Relaxed structures: SnWO5

In SnWO5, every Sn atom was replaced by Ti, Ge or Hf. Each began in the structure of SnWO5, and the atoms and the lattice relaxed within its symmetry.

SnWO5 (I4mm), unstable to distortion according to a learned potential, relaxed in r2SCAN (VASP):
{"group": "I4mm", "cell": {"a": 5.298, "c": 9.294}, "sites": [["O", "2a", 0, 0, 0.9918], ["O", "8c", 0.2412, 0.2412, 0.7507], ["Sn", "2a", 0, 0, 0.207], ["W", "2a", 0, 0, 0.7984]]}

SnWO5 (I4mm), unstable to distortion according to a learned potential, relaxed in PW91 (SIESTA):
{"group": "I4mm", "cell": {"a": 5.372, "c": 9.406}, "sites": [["O", "2a", 0, 0, 0.9897], ["O", "8c", 0.2396, 0.2396, 0.7513], ["Sn", "2a", 0, 0, 0.2073], ["W", "2a", 0, 0, 0.7977]]}

TiWO5 (I4mm), unstable to distortion according to a learned potential, relaxed in r2SCAN (VASP):
{"group": "I4mm", "cell": {"a": 5.145, "c": 9.216}, "sites": [["O", "2a", 0, 0, 0.9978], ["O", "8c", 0.2477, 0.2477, 0.7499], ["Ti", "2a", 0, 0, 0.201], ["W", "2a", 0, 0, 0.8015]]}

TiWO5 (I4mm), unstable to distortion according to a learned potential, relaxed in PW91 (SIESTA):
{"group": "I4mm", "cell": {"a": 5.181, "c": 9.231}, "sites": [["O", "2a", 0, 0, 0.9979], ["O", "8c", 0.2479, 0.2479, 0.75], ["Ti", "2a", 0, 0, 0.2014], ["W", "2a", 0, 0, 0.8009]]}

GeWO5 (I4mm), unstable to distortion according to a learned potential, relaxed in r2SCAN (VASP):
{"group": "I4mm", "cell": {"a": 5.06, "c": 8.812}, "sites": [["Ge", "2a", 0, 0, 0.2061], ["O", "2a", 0, 0, 0.0014], ["O", "8c", 0.2474, 0.2474, 0.2487], ["W", "2a", 0, 0, 0.7975]]}

GeWO5 (I4mm), unstable to distortion according to a learned potential, relaxed in PW91 (SIESTA):
{"group": "I4mm", "cell": {"a": 5.131, "c": 8.912}, "sites": [["Ge", "2a", 0, 0, 0.2063], ["O", "2a", 0, 0, 0.9996], ["O", "8c", 0.2491, 0.2491, 0.2493], ["W", "2a", 0, 0, 0.7968]]}

HfWO5 (I4mm), unstable to distortion according to a learned potential, relaxed in r2SCAN (VASP):
{"group": "I4mm", "cell": {"a": 5.288, "c": 9.597}, "sites": [["Hf", "2a", 0, 0, 0.1982], ["O", "2a", 0, 0, 0.9917], ["O", "8c", 0.2407, 0.2407, 0.752], ["W", "2a", 0, 0, 0.8023]]}

HfWO5 (I4mm), unstable to distortion according to a learned potential, relaxed in PW91 (SIESTA):
{"group": "I4mm", "cell": {"a": 5.333, "c": 9.646}, "sites": [["Hf", "2a", 0, 0, 0.1981], ["O", "2a", 0, 0, 0.9911], ["O", "8c", 0.2406, 0.2406, 0.7523], ["W", "2a", 0, 0, 0.8017]]}

TiWO5 (I4mm), held on the lattice of SnWO5, relaxed in r2SCAN (VASP):
{"group": "I4mm", "cell": {"a": 5.297, "c": 9.295}, "sites": [["O", "2a", 0, 0, 0.9963], ["O", "8c", 0.246, 0.246, 0.7503], ["Ti", "2a", 0, 0, 0.203], ["W", "2a", 0, 0, 0.7997]]}

TiWO5 (I4mm), held on the lattice of SnWO5, relaxed in PW91 (SIESTA):
{"group": "I4mm", "cell": {"a": 5.372, "c": 9.406}, "sites": [["O", "2a", 0, 0, 0.9956], ["O", "8c", 0.2457, 0.2457, 0.7506], ["Ti", "2a", 0, 0, 0.2028], ["W", "2a", 0, 0, 0.7993]]}
